Relaxed structures from a DFT study of interstitial B in InAs (F-43m)

They can include metastable forms and reference structures, such as a clean host or a free molecule. Learned potentials proposed many of the starting structures, and made any amorphous part.

A periodic cell (As27BIn27, charge +3), relaxed in r2SCAN+rVV10:
55
Lattice="9.1235 0 -9.1235 0 9.1235 -9.1235 9.1235 9.1235 0" pbc="T T T"
As 13.731 13.603 -16.815
As 10.687 10.665 -16.701
As 16.687 16.662 -16.69
In 15.163 12.151 -15.173
As 16.82 13.593 -13.751
As 10.649 7.559 -13.689
As 13.699 10.541 -13.71
As 7.662 10.693 -13.627
As 13.533 16.43 -13.536
As 10.97 13.842 -13.443
B 12.665 14.805 -12.655
In 6.399 6.058 -12.185
In 9.139 9.057 -12.183
In 2.969 9.124 -12.075
In 12.115 11.807 -12.111
In 9.137 15.284 -12.081
As 13.447 13.837 -10.977
As 10.663 4.533 -10.671
As 13.685 7.559 -10.654
As 4.594 10.61 -10.681
As 16.69 10.667 -10.703
As 7.647 13.668 -10.662
As 7.62 7.647 -10.581
As 10.55 10.53 -10.545
As 10.526 16.849 -10.522
In 9.179 6.075 -9.183
In 6.179 3.04 -9.092
In 2.967 6.165 -9.13
In 12.196 9.063 -9.136
In 6.063 9.156 -9.08
In 9.089 12.163 -9.082
In 8.991 0.115 -9.004
As 13.645 10.683 -7.652
As 7.616 4.669 -7.603
As 4.562 7.585 -7.626
As 10.577 7.654 -7.634
As 7.574 10.656 -7.569
As 10.675 13.662 -7.646
In 12.174 6.075 -6.393
In 6.236 0.183 -6.215
In 9.116 3.05 -6.157
In 3.043 3.071 -6.07
In 0.062 6.051 -6.109
In 6.057 6.127 -6.051
In 3.025 9.057 -6.094
In 9.089 9.156 -6.056
As 4.578 4.558 -4.574
As 7.635 7.582 -4.558
As 10.696 10.603 -4.59
In 0.074 2.994 -3.06
In 3.054 6.053 -3.057
In 6.073 3.079 -3.03
In 6.087 9.055 -3.038
In 3.049 2.998 -0.07
In 6.1 6.054 -0.056

A periodic cell (As27BIn27, charge +1), relaxed in r2SCAN+rVV10:
55
Lattice="9.1235 0 -9.1235 0 9.1235 -9.1235 9.1235 9.1235 0" pbc="T T T"
As 10.479 10.898 -16.901
As 13.768 13.709 -16.675
As 16.762 16.726 -16.705
In 12.074 9.155 -15.292
In 12.158 15.17 -15.2
In 15.194 18.215 -15.219
In 9.107 12.145 -14.947
As 10.67 7.589 -13.672
As 13.635 10.61 -13.733
As 16.748 13.676 -13.681
As 13.675 16.698 -13.691
As 7.545 10.562 -13.615
As 10.687 13.701 -13.593
In 15.178 15.15 -12.183
In 12.078 5.969 -12.124
In 9.158 9.109 -12.146
In 12.199 12.117 -12.123
In 9.123 15.227 -12.109
As 16.594 10.474 -10.776
As 7.529 7.627 -10.711
As 4.627 10.568 -10.705
As 13.625 7.506 -10.642
As 10.65 10.623 -10.618
As 7.616 13.669 -10.625
As 13.687 13.67 -10.614
As 10.668 16.724 -10.607
As 10.438 4.32 -10.411
In 15.184 12.035 -9.218
In 3.303 12.166 -9.153
In 3.062 6.08 -9.086
In 9.1 6.294 -9.135
In 6.089 9.111 -9.088
In 12.199 9.117 -9.124
In 9.137 12.159 -9.106
In 6.129 15.229 -9.12
B 9.477 3.382 -8.76
As 7.833 4.317 -7.796
As 4.575 7.588 -7.568
As 10.681 7.632 -7.559
As 7.62 10.625 -7.595
As 13.687 10.635 -7.586
As 10.65 13.674 -7.595
In 6.128 5.969 -6.163
In 3.05 3.047 -6.073
In 0.031 6.08 -6.065
In 9.117 9.121 -6.047
In 6.118 12.122 -6.045
As 4.56 4.567 -4.563
As 7.605 7.51 -4.614
As 10.657 10.639 -4.559
In 5.953 8.948 -3.167
In 12.147 9.096 -3.053
In 9.023 12.039 -3.065
In 6.09 3.067 -3.037
In 9.061 9.123 -0.066

A periodic cell (As27BIn27, charge -1), relaxed in r2SCAN+rVV10:
55
Lattice="9.1235 0 -9.1235 0 9.1235 -9.1235 9.1235 9.1235 0" pbc="T T T"
As 13.646 13.68 -16.825
As 16.815 16.849 -16.783
B 10.697 10.847 -16.668
As 11.206 12.792 -16.162
In 11.954 9.365 -15.414
In 9.105 6.133 -15.211
In 8.856 11.827 -15.237
In 15.13 12.179 -15.244
In 15.204 18.214 -15.22
In 12.297 15.33 -15.063
As 10.674 7.658 -13.747
As 13.619 10.633 -13.748
As 10.533 13.681 -13.722
As 16.688 13.697 -13.746
As 7.553 10.449 -13.499
As 13.83 16.728 -13.539
In 15.166 9.178 -12.199
In 12.12 12.183 -12.241
In 12.152 18.21 -12.157
In 6.104 12.199 -12.143
In 6.238 6.071 -12.01
In 9.16 8.929 -12.01
As 10.738 4.444 -10.781
As 13.681 7.611 -10.684
As 4.754 10.446 -10.689
As 10.644 10.641 -10.652
As 16.716 10.649 -10.651
As 13.62 13.703 -10.685
As 7.63 13.704 -10.612
As 10.584 16.847 -10.551
As 7.893 7.301 -10.357
In 3.021 11.821 -9.38
In 15.133 12.165 -9.192
In 3.033 6.134 -9.137
In 15.263 6.167 -9.14
In 6.243 8.923 -9.082
In 12.16 9.113 -9.142
In 9.142 12.149 -9.101
In 9.322 0.405 -8.918
In 9.55 5.555 -8.71
As 4.499 7.659 -7.571
As 7.596 10.639 -7.597
As 13.675 10.616 -7.604
As 10.64 13.709 -7.602
As 7.469 4.456 -7.526
As 10.713 7.605 -7.531
In 6.011 6.11 -6.08
In 9.104 9.111 -6.081
In 12.142 12.147 -6.101
As 4.555 4.524 -4.572
As 7.558 7.613 -4.56
As 10.647 10.612 -4.568
In 3.046 6.11 -3.116
In 9.059 12.16 -3.109
In 9.1 6.167 -2.979

A periodic cell (As27BIn27, charge -3), relaxed in r2SCAN+rVV10:
55
Lattice="9.1235 0 -9.1235 0 9.1235 -9.1235 9.1235 9.1235 0" pbc="T T T"
In 15.258 15.239 -18.155
In 9.401 9.601 -17.781
B 11.112 10.641 -16.776
As 13.768 13.602 -16.838
As 16.813 16.853 -16.74
As 10.998 12.009 -15.349
In 11.863 14.672 -15.319
In 9.12 6.107 -15.22
As 13.508 16.499 -13.909
As 10.743 7.634 -13.801
As 13.824 10.432 -13.813
As 7.513 10.603 -13.698
As 16.754 13.609 -13.748
As 10.474 14.168 -13.074
In 11.925 11.927 -12.7
In 9.114 9.049 -12.268
In 15.087 15.098 -12.3
In 12.171 18.093 -12.266
In 12.133 6.096 -12.158
In 9.138 3.036 -12.123
In 15.281 9.171 -12.12
As 13.502 13.489 -10.911
As 7.612 7.423 -10.804
As 4.64 10.507 -10.804
As 10.637 10.574 -10.765
As 13.738 7.578 -10.654
As 10.751 4.465 -10.596
As 7.546 13.702 -10.61
As 16.811 10.63 -10.525
As 10.654 17.035 -10.373
In 6.163 8.999 -9.267
In 12.148 15.123 -9.324
In 9.11 5.977 -9.155
In 12.138 9.055 -9.173
In 9.153 12.136 -9.22
In 15.106 12.188 -9.242
In 3.14 11.851 -9.145
As 4.629 7.452 -7.786
As 7.658 10.541 -7.717
As 13.637 10.62 -7.656
As 10.628 13.685 -7.673
As 7.497 4.542 -7.618
As 10.644 7.473 -7.623
In 3.106 9.102 -6.444
In 6.13 12.069 -6.175
In 6.037 6.093 -6.104
In 15.104 9.037 -6.1
In 9.148 9.054 -6.111
In 12.127 12.148 -6.128
In 8.74 3.644 -5.461
As 4.52 4.555 -4.583
As 7.574 7.611 -4.556
As 10.638 10.604 -4.576
In 6.062 3.033 -3.069
In 8.934 6.517 -2.591

A periodic cell (As27BIn27, charge -2, atomic moments summing to 0.6 μB), relaxed in r2SCAN+rVV10:
55
Lattice="9.1235 0 -9.1235 0 9.1235 -9.1235 9.1235 9.1235 0" pbc="T T T"
In 9.323 9.524 -18.033
As 13.627 13.666 -16.869
As 16.806 16.866 -16.771
B 10.684 10.839 -16.684
As 11.179 12.76 -16.186
In 11.946 9.383 -15.426
In 15.12 12.197 -15.271
In 9.102 6.145 -15.208
In 8.833 11.733 -15.228
In 15.196 18.206 -15.18
In 12.275 15.281 -15.088
As 13.614 10.653 -13.755
As 10.668 7.679 -13.746
As 10.489 13.668 -13.743
As 16.695 13.687 -13.749
As 13.807 16.675 -13.557
As 7.504 10.447 -13.432
In 12.094 12.199 -12.255
In 15.172 9.215 -12.193
In 12.188 18.208 -12.163
In 6.238 6.062 -12.008
In 9.131 8.917 -11.994
As 10.785 4.441 -10.771
As 13.692 7.631 -10.685
As 4.826 10.443 -10.742
As 10.639 10.637 -10.655
As 13.613 13.692 -10.68
As 16.725 10.677 -10.637
As 7.64 13.738 -10.606
As 10.592 16.87 -10.557
As 7.912 7.254 -10.338
In 3.039 11.724 -9.397
In 15.143 12.188 -9.159
In 3.033 6.148 -9.144
In 15.26 6.172 -9.122
In 6.26 8.912 -9.111
In 12.16 9.117 -9.136
In 9.138 12.155 -9.11
In 9.568 5.499 -8.688
As 4.5 7.68 -7.58
As 7.597 10.638 -7.606
As 13.679 10.613 -7.591
As 10.64 13.718 -7.605
As 7.471 4.459 -7.476
As 10.705 7.597 -7.54
In 6.009 6.138 -6.085
In 9.111 9.115 -6.083
In 12.146 12.153 -6.097
As 4.546 4.559 -4.577
As 7.558 7.634 -4.552
As 10.656 10.61 -4.563
In 3.036 6.135 -3.111
In 9.089 12.182 -3.094
In 6.106 3.127 -3.02
In 9.119 6.178 -2.984

A periodic cell (As27BIn27, atomic moments summing to 0.5 μB), relaxed in r2SCAN+rVV10:
55
Lattice="9.1235 0 -9.1235 0 9.1235 -9.1235 9.1235 9.1235 0" pbc="T T T"
As 10.456 10.881 -16.914
As 13.765 13.682 -16.692
As 16.738 16.695 -16.716
In 12.058 9.175 -15.31
In 9.131 6.069 -15.179
In 15.17 18.178 -15.226
In 9.103 12.123 -14.951
As 10.662 7.591 -13.683
As 13.635 10.608 -13.73
As 16.758 13.654 -13.654
As 13.643 16.647 -13.724
As 7.522 10.554 -13.637
As 10.671 13.68 -13.599
In 9.147 9.116 -12.166
In 15.172 15.146 -12.195
In 12.144 18.178 -12.195
In 12.055 5.95 -12.123
In 12.211 12.131 -12.125
As 13.623 7.523 -10.67
As 7.516 7.645 -10.728
As 16.635 10.51 -10.728
As 4.61 10.553 -10.721
As 10.647 10.627 -10.628
As 7.597 13.662 -10.642
As 13.709 13.659 -10.607
As 10.653 16.696 -10.626
As 10.471 4.365 -10.36
In 9.093 6.332 -9.154
In 15.236 12.082 -9.152
In 3.064 6.073 -9.105
In 6.081 9.116 -9.095
In 12.207 9.12 -9.131
In 3.296 12.123 -9.14
In 9.132 12.164 -9.111
B 9.635 3.528 -8.615
As 7.888 4.361 -7.781
As 4.567 7.593 -7.576
As 10.674 7.649 -7.571
As 7.617 10.627 -7.594
As 13.695 10.629 -7.59
As 10.652 13.674 -7.591
In 6.13 5.948 -6.192
In 12.114 6.001 -6.125
In 12.166 12.141 -6.075
In 9.116 9.121 -6.035
In 6.117 12.13 -6.033
As 4.545 4.566 -4.579
As 7.577 7.524 -4.62
As 10.655 10.629 -4.543
In 6.066 3.053 -3.055
In 5.989 9.006 -3.133
In 9.102 6.099 -3.018
In 9.09 12.079 -3.001
In 6.097 6.098 -0.017
In 9.077 9.092 -0.043

A periodic cell (As27BIn27, charge +2, atomic moments summing to 0.6 μB), relaxed in r2SCAN+rVV10:
55
Lattice="9.1235 0 -9.1235 0 9.1235 -9.1235 9.1235 9.1235 0" pbc="T T T"
As 10.659 10.575 -16.787
As 13.689 13.705 -16.725
As 16.716 16.692 -16.727
In 9.147 6.093 -15.191
In 12.159 9.14 -15.167
In 15.173 12.155 -15.226
As 10.49 13.544 -13.84
As 10.646 7.603 -13.677
As 7.539 10.574 -13.664
As 13.686 10.658 -13.673
As 16.787 13.606 -13.749
As 13.496 16.497 -13.434
In 12.075 12.173 -12.264
In 6.36 6.072 -12.182
In 12.166 6.094 -12.16
In 9.163 9.145 -12.161
In 15.191 9.118 -12.167
B 12.543 15.615 -11.765
As 13.496 13.945 -10.845
As 10.881 16.515 -10.813
As 13.678 7.606 -10.653
As 16.714 10.645 -10.671
As 10.657 4.566 -10.644
As 7.67 7.644 -10.595
As 4.618 10.708 -10.588
As 10.661 10.668 -10.645
As 7.616 13.706 -10.643
In 9.108 12.156 -9.151
In 15.172 12.182 -9.159
In 12.159 3.073 -9.104
In 9.162 6.071 -9.108
In 6.091 9.122 -9.115
In 12.164 9.123 -9.144
In 3.034 6.072 -8.845
As 7.555 4.576 -7.651
As 10.654 7.617 -7.607
As 13.67 10.636 -7.618
As 7.597 10.655 -7.61
As 4.616 7.643 -7.53
As 10.595 13.602 -7.544
In 8.977 2.877 -6.224
In 3.079 3.038 -6.055
In 12.057 5.988 -6.118
In 9.097 9.102 -6.115
In 15.175 9.092 -6.094
In 6.101 6.065 -6.038
As 7.607 7.617 -4.557
As 10.588 10.663 -4.624
As 4.56 4.565 -4.545
In 9.1 5.995 -3.149
In 3.044 0.248 -3.033
In 0.033 3.048 -3.021
In 6.104 3.079 -3.042
In 6.067 6.091 -0.024
In 9.094 9.096 -0.024

A periodic cell (As27BIn27, charge +2, atomic moments summing to 0.5 μB), relaxed in r2SCAN+rVV10:
55
Lattice="9.1235 0 -9.1235 0 9.1235 -9.1235 9.1235 9.1235 0" pbc="T T T"
As 16.695 16.769 -16.792
As 10.648 10.636 -16.729
As 13.687 13.648 -16.743
In 9.084 6.173 -15.232
In 9.129 12.131 -15.203
In 12.165 15.135 -15.205
In 6.13 9.019 -15.102
As 16.732 13.669 -13.775
As 10.649 7.596 -13.694
As 7.617 10.617 -13.676
As 13.675 10.628 -13.7
As 10.634 13.644 -13.686
As 13.708 16.597 -13.676
In 9.121 3.137 -12.19
In 9.119 9.073 -12.16
In 15.216 9.184 -12.155
In 12.155 12.127 -12.181
In 9.132 15.168 -12.182
In 12.185 6.174 -12.117
In 3.144 9.015 -12.143
In 6.121 12.096 -12.128
In 15.247 15.11 -12.146
As 10.707 4.542 -10.67
As 7.604 7.543 -10.651
As 10.633 10.614 -10.661
As 16.728 10.724 -10.658
As 13.613 13.68 -10.654
As 10.582 16.767 -10.694
As 13.742 7.645 -10.607
As 4.566 10.61 -10.644
As 7.603 13.682 -10.647
In 9.101 5.983 -9.164
In 3.018 6.175 -9.179
In 12.05 9.011 -9.159
In 9.09 12.095 -9.16
In 9.113 0.066 -9.145
In 6.087 3.154 -9.148
In 6.077 9.064 -9.144
In 3.052 12.13 -9.123
In 6.076 15.171 -9.114
As 10.516 13.792 -7.741
As 10.614 7.466 -7.622
As 4.546 7.595 -7.603
As 7.576 10.609 -7.631
As 7.592 4.55 -7.545
As 13.541 10.54 -7.453
In 9.061 9.009 -6.198
In 3.041 3.584 -6.085
In 6.12 6.164 -6.073
In 3.034 9.121 -6.088
B 12.178 10.159 -6.099
In 6.065 12.125 -6.104
As 10.795 10.516 -4.747
As 7.624 7.634 -4.509
As 4.689 4.666 -4.433

A periodic cell (As27BIn27, charge +1), relaxed in r2SCAN+rVV10:
55
Lattice="9.1235 0 -9.1235 0 9.1235 -9.1235 9.1235 9.1235 0" pbc="T T T"
In 9.177 9.132 -18.189
B 10.467 10.394 -16.888
As 13.784 13.764 -16.725
As 16.747 16.756 -16.71
As 11.487 11.554 -15.885
As 10.609 7.594 -13.679
As 7.567 10.605 -13.668
As 16.732 13.694 -13.673
As 13.675 16.725 -13.687
As 13.782 10.62 -13.588
As 10.633 13.752 -13.596
In 12.18 6.105 -12.166
In 15.195 15.21 -12.171
In 9.13 9.137 -12.136
In 12.176 12.158 -12.145
As 10.612 4.586 -10.673
As 7.594 7.603 -10.652
As 4.58 10.611 -10.678
As 13.692 7.603 -10.628
As 10.647 10.647 -10.633
As 16.772 10.638 -10.595
As 7.611 13.689 -10.636
As 13.692 13.691 -10.639
As 10.658 16.757 -10.62
In 9.128 6.115 -9.123
In 6.109 9.138 -9.117
In 12.167 9.126 -9.12
In 15.194 12.146 -9.134
In 9.127 12.17 -9.12
In 12.149 15.196 -9.134
As 7.572 4.587 -7.64
As 4.567 7.596 -7.636
As 10.644 7.609 -7.602
As 7.613 10.646 -7.599
As 13.671 10.654 -7.603
As 10.644 13.686 -7.603
In 3.033 3.05 -6.081
In 6.077 6.101 -6.068
In 12.153 6.091 -6.084
In 9.121 9.121 -6.08
In 15.173 9.118 -6.103
In 6.107 12.157 -6.066
In 9.111 15.194 -6.098
In 3.158 9.007 -5.961
In 8.946 3.188 -5.933
As 4.555 4.569 -4.566
As 7.615 7.6 -4.553
As 10.634 10.651 -4.572
In 12.141 9.125 -3.068
In 6.084 3.072 -3.042
In 9.114 6.141 -2.973
In 6.158 9.095 -2.965
In 9.11 12.148 -3.047
In 3.213 3.21 -0.174
In 6.154 6.142 -0.012

A periodic cell (As27BIn27, charge +1), relaxed in r2SCAN+rVV10:
55
Lattice="9.1235 0 -9.1235 0 9.1235 -9.1235 9.1235 9.1235 0" pbc="T T T"
As 16.752 16.733 -16.755
As 10.638 10.66 -16.739
As 13.686 13.714 -16.749
In 15.18 12.175 -15.225
As 16.695 13.749 -13.756
As 13.707 16.753 -13.763
As 10.656 7.645 -13.7
As 7.617 10.673 -13.701
As 13.685 10.664 -13.7
As 10.65 13.696 -13.707
In 6.067 6.13 -12.182
In 9.134 9.157 -12.184
In 12.176 12.194 -12.185
In 3.185 9.035 -12.084
In 8.873 3.303 -11.946
As 7.611 7.63 -10.671
As 13.701 7.614 -10.672
As 10.652 10.675 -10.671
As 7.602 13.709 -10.666
As 13.698 13.706 -10.668
As 10.681 4.622 -10.634
As 16.642 10.646 -10.58
As 4.575 10.7 -10.647
As 10.677 16.665 -10.612
In 12.2 9.174 -9.184
In 9.139 12.201 -9.16
In 6.052 3.085 -9.101
In 12.152 3.058 -9.111
In 3.059 6.046 -9.105
In 9.119 6.132 -9.126
In 0.031 9.126 -9.143
In 6.083 9.127 -9.148
As 7.61 4.589 -7.623
As 4.555 7.62 -7.63
As 10.698 7.635 -7.647
As 7.59 10.695 -7.643
As 13.716 10.652 -7.637
As 10.651 13.676 -7.601
In 9.018 9.028 -6.239
In 12.204 12.15 -6.158
In 6.137 0.04 -6.128
In 9.125 3.068 -6.103
In 6.019 6.045 -6.124
In 0.048 6.124 -6.106
In 12.155 6.083 -6.098
In 3.049 9.155 -6.106
B 10.939 10.782 -4.923
As 4.527 4.548 -4.582
As 7.537 7.531 -4.617
As 9.813 9.93 -3.74
In 6.097 3.078 -3.077
In 3.056 6.125 -3.082
In 9.128 6.091 -3.068
In 6.081 9.124 -3.088
In 6.093 6.107 -0.02

A periodic cell (As27BIn27, charge +1), relaxed in r2SCAN+rVV10:
55
Lattice="9.1235 0 -9.1235 0 9.1235 -9.1235 9.1235 9.1235 0" pbc="T T T"
As 16.796 16.658 -16.791
As 10.65 10.668 -16.725
As 13.696 13.714 -16.708
In 9.147 6.086 -15.173
In 6.341 9.128 -15.241
In 12.176 9.157 -15.205
In 15.218 12.2 -15.185
As 13.494 17.017 -13.88
As 10.661 7.623 -13.69
As 7.676 10.702 -13.663
As 13.685 10.674 -13.689
As 10.67 13.719 -13.685
As 16.732 13.703 -13.662
In 15.1 15.282 -12.284
In 15.198 9.16 -12.169
In 12.185 12.202 -12.16
In 12.146 6.114 -12.136
In 9.152 9.127 -12.15
In 3.004 9.132 -11.913
As 10.62 4.506 -10.719
As 7.531 7.62 -10.722
As 10.664 10.667 -10.655
As 16.724 10.663 -10.654
As 7.595 13.683 -10.663
As 13.716 13.703 -10.653
As 13.691 7.626 -10.648
As 4.587 10.7 -10.577
As 10.584 16.661 -10.578
In 8.967 5.956 -9.282
In 12.054 9.028 -9.156
In 9.104 12.143 -9.15
In 9.13 0.043 -9.119
In 12.146 3.108 -9.095
In 3.085 6.087 -9.112
In 6.103 9.128 -9.101
In 15.121 12.079 -9.108
As 10.494 7.465 -7.755
As 10.589 13.727 -7.67
As 7.53 4.508 -7.626
As 4.566 7.621 -7.593
As 7.598 10.669 -7.59
As 13.492 10.427 -7.39
In 12.091 6.117 -6.17
In 9.1 9.037 -6.196
In 9.157 3.107 -6.105
In 3.046 3.276 -6.1
In 6.119 6.122 -6.096
B 12.515 9.513 -5.742
As 10.873 10.432 -4.769
As 7.606 7.638 -4.556
As 4.604 4.639 -4.525
In 6.074 3.037 -3.053
In 9.105 6.083 -3.071
In 9.15 12.073 -3.138
In 6.063 6.077 -0.027

A periodic cell (As27BIn27, atomic moments summing to 0.5 μB), relaxed in r2SCAN+rVV10:
55
Lattice="9.1235 0 -9.1235 0 9.1235 -9.1235 9.1235 9.1235 0" pbc="T T T"
As 13.706 13.694 -16.773
As 16.767 16.735 -16.8
As 10.655 10.668 -16.745
As 16.681 13.761 -13.769
As 13.72 16.742 -13.779
As 10.65 7.631 -13.715
As 7.604 10.671 -13.719
As 13.682 10.664 -13.716
As 10.652 13.726 -13.715
In 6.063 6.135 -12.173
In 9.136 9.169 -12.197
In 12.157 12.188 -12.2
In 9.069 3.307 -12.127
As 7.615 7.632 -10.679
As 13.731 7.616 -10.711
As 4.601 10.678 -10.677
As 10.651 10.671 -10.664
As 7.64 13.732 -10.702
As 13.676 13.7 -10.674
As 10.764 16.752 -10.678
As 10.707 4.641 -10.628
As 16.657 10.72 -10.6
In 12.209 9.128 -9.199
In 9.128 12.221 -9.15
In 9.109 6.129 -9.128
In 6.079 9.119 -9.141
In 12.151 15.156 -9.102
In 5.972 3.106 -9.04
As 10.695 7.622 -7.663
As 7.61 10.666 -7.657
As 7.606 4.577 -7.621
As 4.564 7.587 -7.631
As 13.624 10.638 -7.57
As 10.681 13.612 -7.546
In 15.264 9.137 -6.156
In 9.304 9.298 -6.172
In 9.137 3.072 -6.099
In 0.04 6.111 -6.141
In 6.061 6.063 -6.083
In 12.179 6.084 -6.135
In 3.062 9.132 -6.123
In 6.08 12.154 -6.127
In 11.998 11.935 -5.925
As 7.634 7.649 -4.696
As 4.496 4.501 -4.633
B 10.683 10.55 -4.626
As 9.475 9.761 -3.287
In 3.142 0.153 -3.223
In 6.095 3.106 -3.078
In 3.083 6.111 -3.109
In 9.144 6.174 -3.08
In 6.118 9.142 -3.113
In 0.055 0.02 -0.049
In 3.06 3.034 -0.025
In 6.103 6.094 -0.049

A periodic cell (As64BIn64, charge +1), relaxed in r2SCAN+rVV10:
129
Lattice="-12.1647 0 12.1647 0 12.1647 12.1647 -12.1647 12.1647 0" pbc="T T T"
In -3.05 3.072 0.025
In -9.12 9.117 0.006
In -12.179 12.153 0.029
In -3.049 0.003 3.043
In -6.081 3.046 3.04
In -0.001 3.039 3.042
In -12.16 9.117 3.046
In -6.094 9.119 3.032
In -9.13 12.17 3.04
As -4.558 4.561 4.555
As -7.608 7.601 4.556
As -10.644 10.646 4.557
As -13.683 13.683 4.556
In -3.165 8.991 5.943
In -6.078 0 6.077
In -3.046 3.031 6.072
In -6.151 6.01 6.059
In -12.161 6.087 6.076
In -15.201 9.125 6.08
In -9.132 9.118 6.073
In -12.167 12.162 6.077
In -6.118 12.155 6.088
In -9.131 15.204 6.078
In -12.18 18.215 6.088
As -7.641 4.522 7.613
As -4.635 7.521 7.576
As -10.645 7.602 7.6
As -13.684 10.646 7.6
As -7.617 10.637 7.605
As -16.727 13.684 7.598
As -10.645 13.683 7.595
As -13.693 16.712 7.606
As -2.346 9.915 8.432
In -9.113 0.019 9.101
In -15.212 6.094 9.128
In -9.131 6.079 9.12
In -18.241 9.126 9.123
In -12.164 9.126 9.117
In -6.096 9.115 9.108
In -15.203 12.167 9.117
In -9.132 12.168 9.123
In -18.246 15.199 9.121
In -12.16 15.197 9.122
In -6.11 15.239 9.126
In -15.208 18.234 9.121
In -12.026 21.15 9.245
In -3.276 12.387 9.348
As -10.647 4.551 10.639
As -13.683 7.607 10.64
As -7.599 7.594 10.638
As -16.723 10.648 10.639
As -10.645 10.644 10.64
As -19.767 13.683 10.645
As -13.682 13.684 10.642
As -7.606 13.688 10.638
As -16.729 16.723 10.643
As -10.64 16.725 10.633
As -4.662 10.644 10.743
As -13.662 19.683 10.715
In -9.123 9.119 12.147
In -9.12 3.042 12.159
In -12.169 6.078 12.151
In -6.083 6.076 12.162
In -15.206 9.126 12.156
In -18.248 12.159 12.159
In -12.162 12.165 12.158
In -6.162 12.186 12.24
In -15.206 15.199 12.158
In -9.123 15.211 12.155
In -12.143 18.174 12.226
In -6.091 18.248 12.168
In -15.194 21.279 12.176
As -13.681 4.575 13.698
As -16.731 7.61 13.679
As -10.637 7.59 13.665
As -19.775 10.65 13.686
As -13.686 10.647 13.677
As -7.63 10.621 13.712
As -22.811 13.689 13.679
As -16.732 13.684 13.678
As -10.642 13.69 13.672
As -4.564 13.69 13.687
As -19.767 16.724 13.684
As -13.698 16.69 13.716
As -7.605 16.725 13.684
As -16.723 19.757 13.679
As -10.643 19.765 13.687
As -13.692 22.802 13.697
In -15.217 6.091 15.198
In -9.12 6.084 15.2
In -12.135 9.14 15.167
In -15.188 12.185 15.188
In -9.111 12.189 15.191
In -18.241 15.208 15.201
In -12.152 15.194 15.213
In -15.204 18.245 15.21
In -9.125 18.245 15.203
In -18.231 21.283 15.203
As -13.64 7.599 16.701
As -10.595 10.64 16.674
As -16.738 10.68 16.709
As -19.768 13.691 16.721
As -13.665 13.677 16.726
As -7.595 13.689 16.726
As -22.809 16.73 16.722
As -16.72 16.718 16.729
As -10.644 16.729 16.725
As -19.749 19.755 16.719
As -13.684 19.767 16.726
As -16.724 22.808 16.726
In -9.088 9.141 18.216
In -12.107 12.136 18.177
In -15.17 15.218 18.234
In -9.142 15.187 18.236
In -18.234 18.243 18.247
B -13.38 10.788 19.428
As -16.761 13.726 19.727
As -10.658 13.669 19.745
As -22.789 19.762 19.715
As -19.784 16.74 19.756
As -13.687 16.742 19.769
As -16.725 19.773 19.765
As -19.761 22.812 19.767
In -12.155 15.218 21.254
In -21.285 18.256 21.291
As -13.655 13.722 22.838
As -16.731 16.733 22.81
As -19.766 19.774 22.808
As -22.796 22.842 22.817
